Relaxed structures: Ir2Ni6GeSi7

Biaxial strain was applied to Ir2Ni6GeSi7 in the (001) plane. Positive strain is tensile. Indices refer to the conventional cell of the ordered crystal (Pm). The atoms and the rest of the lattice relaxed, so that the only stress is the imposed one.

Ir2Ni6GeSi7 (Pm), relaxed in PBEsol (VASP):
{"group": "Pm", "cell": {"a": 5.186, "b": 3.417, "c": 11.427, "beta": 90.2}, "sites": [["Ge", "1b", 0.8297, 0.5, 0.7837], ["Ir", "1a", 0.4968, 0, 0.8457], ["Ir", "1b", 0.9913, 0.5, 0.1017], ["Ni", "1a", 0.0039, 0, 0.9034], ["Ni", "1a", 0.0102, 0, 0.4092], ["Ni", "1a", 0.5119, 0, 0.3481], ["Ni", "1b", 0.4905, 0.5, 0.6454], ["Ni", "1b", 0.4926, 0.5, 0.1606], ["Ni", "1b", 0.9947, 0.5, 0.5872], ["Si", "1a", 0.1842, 0, 0.6949], ["Si", "1a", 0.1848, 0, 0.2185], ["Si", "1a", 0.6761, 0, 0.0449], ["Si", "1a", 0.6812, 0, 0.5401], ["Si", "1b", 0.3136, 0.5, 0.9601], ["Si", "1b", 0.3217, 0.5, 0.4551], ["Si", "1b", 0.8168, 0.5, 0.3015]]}

Ir2Ni6GeSi7 (Pm), -1% biaxial strain in the (001) plane, relaxed in r2SCAN (VASP):
{"group": "Pm", "cell": {"a": 5.145, "b": 3.379, "c": 11.644, "beta": 90.21}, "sites": [["Ge", "1b", 0.8297, 0.5, 0.7815], ["Ir", "1a", 0.4955, 0, 0.8477], ["Ir", "1b", 0.9929, 0.5, 0.1026], ["Ni", "1a", 0.0019, 0, 0.9024], ["Ni", "1a", 0.0083, 0, 0.4074], ["Ni", "1a", 0.5098, 0, 0.3496], ["Ni", "1b", 0.4925, 0.5, 0.6445], ["Ni", "1b", 0.494, 0.5, 0.1588], ["Ni", "1b", 0.9964, 0.5, 0.5885], ["Si", "1a", 0.1842, 0, 0.2205], ["Si", "1a", 0.1858, 0, 0.6975], ["Si", "1a", 0.6765, 0, 0.0429], ["Si", "1a", 0.6813, 0, 0.5376], ["Si", "1b", 0.3129, 0.5, 0.9619], ["Si", "1b", 0.3222, 0.5, 0.4579], ["Si", "1b", 0.816, 0.5, 0.2988]]}

Ir2Ni6GeSi7 (Pm), -1% biaxial strain in the (001) plane, relaxed in PBEsol (VASP):
{"group": "Pm", "cell": {"a": 5.135, "b": 3.382, "c": 11.557, "beta": 90.23}, "sites": [["Ge", "1b", 0.8311, 0.5, 0.7827], ["Ir", "1a", 0.4966, 0, 0.8462], ["Ir", "1b", 0.991, 0.5, 0.1021], ["Ni", "1a", 0.003, 0, 0.9035], ["Ni", "1a", 0.0102, 0, 0.4085], ["Ni", "1a", 0.512, 0, 0.3489], ["Ni", "1b", 0.4914, 0.5, 0.6454], ["Ni", "1b", 0.4923, 0.5, 0.16], ["Ni", "1b", 0.9947, 0.5, 0.5875], ["Si", "1a", 0.185, 0, 0.2197], ["Si", "1a", 0.1857, 0, 0.6954], ["Si", "1a", 0.6748, 0, 0.0438], ["Si", "1a", 0.6816, 0, 0.5391], ["Si", "1b", 0.3118, 0.5, 0.9607], ["Si", "1b", 0.3223, 0.5, 0.4565], ["Si", "1b", 0.8165, 0.5, 0.3001]]}

Ir2Ni6GeSi7 (Pm), -0.5% biaxial strain in the (001) plane, relaxed in r2SCAN (VASP):
{"group": "Pm", "cell": {"a": 5.171, "b": 3.396, "c": 11.583, "beta": 90.2}, "sites": [["Ge", "1b", 0.8291, 0.5, 0.7819], ["Ir", "1a", 0.4956, 0, 0.8475], ["Ir", "1b", 0.9932, 0.5, 0.1024], ["Ni", "1a", 0.0022, 0, 0.9022], ["Ni", "1a", 0.0081, 0, 0.4077], ["Ni", "1a", 0.5096, 0, 0.3492], ["Ni", "1b", 0.4922, 0.5, 0.6446], ["Ni", "1b", 0.4943, 0.5, 0.1591], ["Ni", "1b", 0.9964, 0.5, 0.5884], ["Si", "1a", 0.1841, 0, 0.2199], ["Si", "1a", 0.185, 0, 0.6973], ["Si", "1a", 0.6773, 0, 0.0434], ["Si", "1a", 0.6811, 0, 0.538], ["Si", "1b", 0.3138, 0.5, 0.9617], ["Si", "1b", 0.3219, 0.5, 0.4573], ["Si", "1b", 0.8161, 0.5, 0.2994]]}

Ir2Ni6GeSi7 (Pm), -0.5% biaxial strain in the (001) plane, relaxed in PBEsol (VASP):
{"group": "Pm", "cell": {"a": 5.161, "b": 3.399, "c": 11.492, "beta": 90.22}, "sites": [["Ge", "1b", 0.8304, 0.5, 0.7832], ["Ir", "1a", 0.4967, 0, 0.846], ["Ir", "1b", 0.9912, 0.5, 0.1018], ["Ni", "1a", 0.0035, 0, 0.9034], ["Ni", "1a", 0.0102, 0, 0.4089], ["Ni", "1a", 0.5119, 0, 0.3485], ["Ni", "1b", 0.4909, 0.5, 0.6454], ["Ni", "1b", 0.4924, 0.5, 0.1603], ["Ni", "1b", 0.9947, 0.5, 0.5873], ["Si", "1a", 0.1849, 0, 0.2191], ["Si", "1a", 0.1849, 0, 0.6952], ["Si", "1a", 0.6755, 0, 0.0443], ["Si", "1a", 0.6814, 0, 0.5396], ["Si", "1b", 0.3127, 0.5, 0.9604], ["Si", "1b", 0.322, 0.5, 0.4559], ["Si", "1b", 0.8166, 0.5, 0.3008]]}

Ir2Ni6GeSi7 (Pm), +0.5% biaxial strain in the (001) plane, relaxed in r2SCAN (VASP):
{"group": "Pm", "cell": {"a": 5.223, "b": 3.43, "c": 11.464, "beta": 90.18}, "sites": [["Ge", "1b", 0.8276, 0.5, 0.7828], ["Ir", "1a", 0.4954, 0, 0.8471], ["Ir", "1b", 0.9938, 0.5, 0.102], ["Ni", "1a", 0.0025, 0, 0.9021], ["Ni", "1a", 0.0079, 0, 0.4084], ["Ni", "1a", 0.5094, 0, 0.3485], ["Ni", "1b", 0.4916, 0.5, 0.6445], ["Ni", "1b", 0.495, 0.5, 0.1597], ["Ni", "1b", 0.9968, 0.5, 0.5881], ["Si", "1a", 0.1835, 0, 0.6968], ["Si", "1a", 0.184, 0, 0.2189], ["Si", "1a", 0.6785, 0, 0.0444], ["Si", "1a", 0.6808, 0, 0.5388], ["Si", "1b", 0.3154, 0.5, 0.9611], ["Si", "1b", 0.3214, 0.5, 0.4561], ["Si", "1b", 0.8165, 0.5, 0.3006]]}

Ir2Ni6GeSi7 (Pm), +0.5% biaxial strain in the (001) plane, relaxed in PBEsol (VASP):
{"group": "Pm", "cell": {"a": 5.213, "b": 3.433, "c": 11.366, "beta": 90.19}, "sites": [["Ge", "1b", 0.8289, 0.5, 0.7841], ["Ir", "1a", 0.4968, 0, 0.8455], ["Ir", "1b", 0.9916, 0.5, 0.1015], ["Ni", "1a", 0.0042, 0, 0.9033], ["Ni", "1a", 0.0101, 0, 0.4095], ["Ni", "1a", 0.5119, 0, 0.3477], ["Ni", "1b", 0.4901, 0.5, 0.6454], ["Ni", "1b", 0.4929, 0.5, 0.1608], ["Ni", "1b", 0.9948, 0.5, 0.5871], ["Si", "1a", 0.1834, 0, 0.6946], ["Si", "1a", 0.1848, 0, 0.218], ["Si", "1a", 0.6768, 0, 0.0455], ["Si", "1a", 0.6811, 0, 0.5405], ["Si", "1b", 0.3143, 0.5, 0.9598], ["Si", "1b", 0.3214, 0.5, 0.4545], ["Si", "1b", 0.8169, 0.5, 0.3021]]}

Ir2Ni6GeSi7 (Pm), +1% biaxial strain in the (001) plane, relaxed in r2SCAN (VASP):
{"group": "Pm", "cell": {"a": 5.249, "b": 3.447, "c": 11.406, "beta": 90.17}, "sites": [["Ge", "1b", 0.8268, 0.5, 0.7832], ["Ir", "1a", 0.4953, 0, 0.8468], ["Ir", "1b", 0.9941, 0.5, 0.1019], ["Ni", "1a", 0.0026, 0, 0.9021], ["Ni", "1a", 0.0077, 0, 0.4087], ["Ni", "1a", 0.5092, 0, 0.3482], ["Ni", "1b", 0.4914, 0.5, 0.6444], ["Ni", "1b", 0.4954, 0.5, 0.1599], ["Ni", "1b", 0.997, 0.5, 0.588], ["Si", "1a", 0.1828, 0, 0.6966], ["Si", "1a", 0.184, 0, 0.2184], ["Si", "1a", 0.6791, 0, 0.0449], ["Si", "1a", 0.6807, 0, 0.5392], ["Si", "1b", 0.3162, 0.5, 0.9609], ["Si", "1b", 0.3211, 0.5, 0.4555], ["Si", "1b", 0.8166, 0.5, 0.3012]]}

Ir2Ni6GeSi7 (Pm), +1% biaxial strain in the (001) plane, relaxed in PBEsol (VASP):
{"group": "Pm", "cell": {"a": 5.238, "b": 3.45, "c": 11.303, "beta": 90.17}, "sites": [["Ge", "1b", 0.8281, 0.5, 0.7846], ["Ir", "1a", 0.4969, 0, 0.8453], ["Ir", "1b", 0.9918, 0.5, 0.1013], ["Ni", "1a", 0.0044, 0, 0.9032], ["Ni", "1a", 0.0101, 0, 0.4098], ["Ni", "1a", 0.5117, 0, 0.3474], ["Ni", "1b", 0.4897, 0.5, 0.6453], ["Ni", "1b", 0.4932, 0.5, 0.1611], ["Ni", "1b", 0.9949, 0.5, 0.587], ["Si", "1a", 0.1827, 0, 0.6944], ["Si", "1a", 0.1849, 0, 0.2174], ["Si", "1a", 0.6774, 0, 0.046], ["Si", "1a", 0.6811, 0, 0.541], ["Si", "1b", 0.3151, 0.5, 0.9595], ["Si", "1b", 0.3211, 0.5, 0.4538], ["Si", "1b", 0.8169, 0.5, 0.3028]]}

Ir2Ni6GeSi7 (Pm), +1% biaxial strain in the (001) plane, other dimensions held, relaxed in r2SCAN (VASP):
{"group": "Pm", "cell": {"a": 5.249, "b": 3.447, "c": 11.523, "beta": 90.19}, "sites": [["Ge", "1b", 0.8259, 0.5, 0.7829], ["Ir", "1a", 0.4947, 0, 0.8477], ["Ir", "1b", 0.9948, 0.5, 0.1022], ["Ni", "1a", 0.002, 0, 0.9019], ["Ni", "1a", 0.007, 0, 0.4079], ["Ni", "1a", 0.5084, 0, 0.3488], ["Ni", "1b", 0.492, 0.5, 0.6443], ["Ni", "1b", 0.496, 0.5, 0.1591], ["Ni", "1b", 0.9975, 0.5, 0.5887], ["Si", "1a", 0.1842, 0, 0.6974], ["Si", "1a", 0.1843, 0, 0.2186], ["Si", "1a", 0.6802, 0, 0.0442], ["Si", "1a", 0.6814, 0, 0.5387], ["Si", "1b", 0.315, 0.5, 0.9611], ["Si", "1b", 0.3206, 0.5, 0.4564], ["Si", "1b", 0.816, 0.5, 0.3001]]}

Ir2Ni6GeSi7 (Pm), +1% biaxial strain in the (001) plane, other dimensions held, relaxed in PBEsol (VASP):
{"group": "Pm", "cell": {"a": 5.238, "b": 3.45, "c": 11.429, "beta": 90.21}, "sites": [["Ge", "1b", 0.8274, 0.5, 0.7842], ["Ir", "1a", 0.4961, 0, 0.8462], ["Ir", "1b", 0.9925, 0.5, 0.1016], ["Ni", "1a", 0.0036, 0, 0.9031], ["Ni", "1a", 0.0092, 0, 0.409], ["Ni", "1a", 0.5109, 0, 0.3481], ["Ni", "1b", 0.4905, 0.5, 0.6452], ["Ni", "1b", 0.4938, 0.5, 0.1603], ["Ni", "1b", 0.9955, 0.5, 0.5876], ["Si", "1a", 0.1844, 0, 0.6952], ["Si", "1a", 0.1853, 0, 0.2177], ["Si", "1a", 0.6784, 0, 0.0453], ["Si", "1a", 0.6819, 0, 0.5404], ["Si", "1b", 0.3138, 0.5, 0.9597], ["Si", "1b", 0.3205, 0.5, 0.4548], ["Si", "1b", 0.8162, 0.5, 0.3016]]}
